Mg5Pd4Co (P4/mmm)

Mg5Pd4Co was built from Mg5Pd4Ni (P4/mmm) by replacing Ni by Co.

VASP relaxed the cell in r2SCAN, with PBE PAW potentials (Mg, Co, Pd), a 450 eV cutoff, Gaussian smearing of 0.1 eV. That geometry also served for the hybrid HSE06 (VASP). A copy was also relaxed with PBEsol (VASP) and the machine-learned potential MACE-MPA-0.

Computing times, on virtual CPUs of a shared Intel Xeon server
Method | k-points | One run
r2SCAN (VASP) | 11×11×2 | 4.2 min on 4 CPUs
PBEsol (VASP) | 11×11×2 | 1.9 min on 1 CPU
r2SCAN+SOC (VASP) | 11×11×2 | 6.2 min on 12 CPUs
rMGGAC (VASP) | 11×11×2 | 29 min on 4 CPUs
TPSS (VASP) | 11×11×2 | 8.6 min on 2 CPUs
HSE06 (VASP) | 10×10×2 | 10 min on 16 CPUs
MACE-MPA-0 | n/a | under 1 s on 1 CPU
One run is the wall time to compute the 10-atom cell from scratch, at fixed geometry with those k-points, plus any analysis of its bands, orbitals and charges, which differs between methods. HSE06 (VASP) takes its exact exchange from every second k-point along each axis.

The properties listed below are for a state with no moment on Co. HSE06 tends to make a metal's bands too wide and its moments too large, so a GGA is often nearer to measurement. The density of states is a broadened average over interpolated bands, and can be 20% or more from the value at the Fermi level itself.

{"space_group": "P4/mmm (No. 123)", "abc_angstrom": [3.143, 3.143, 15.355], "angles": [90, 90, 90], "sites": [["Mg", "1a", 0, 0, 0], ["Mg", "2g", 0, 0, 0.2042], ["Mg", "2g", 0, 0, 0.4084], ["Co", "1d", 0.5, 0.5, 0.5], ["Pd", "2h", 0.5, 0.5, 0.1018], ["Pd", "2h", 0.5, 0.5, 0.3056]]}

Method | Formation energy (eV/atom) | Volume per atom (Å³) | Bulk modulus (GPa) | Density of states at E_F (states/eV per atom)
r2SCAN | −0.511 | 15.17 | n/a | 0.36
HSE06 | n/a | n/a | n/a | 0.23
PBEsol | −0.504 | 15.06 | n/a | 0.46
MACE-MPA-0 | −0.546 | 15.67 | 87 | n/a

It has no band gap in r2SCAN, and the states at the Fermi level are mainly Pd d and Co d. It has none in HSE06 either. The force field EAM disagrees on the volume per atom, giving 17.75 Å³.

At 0 K, MACE-MPA-0 finds no imaginary vibration in a supercell of 40 atoms.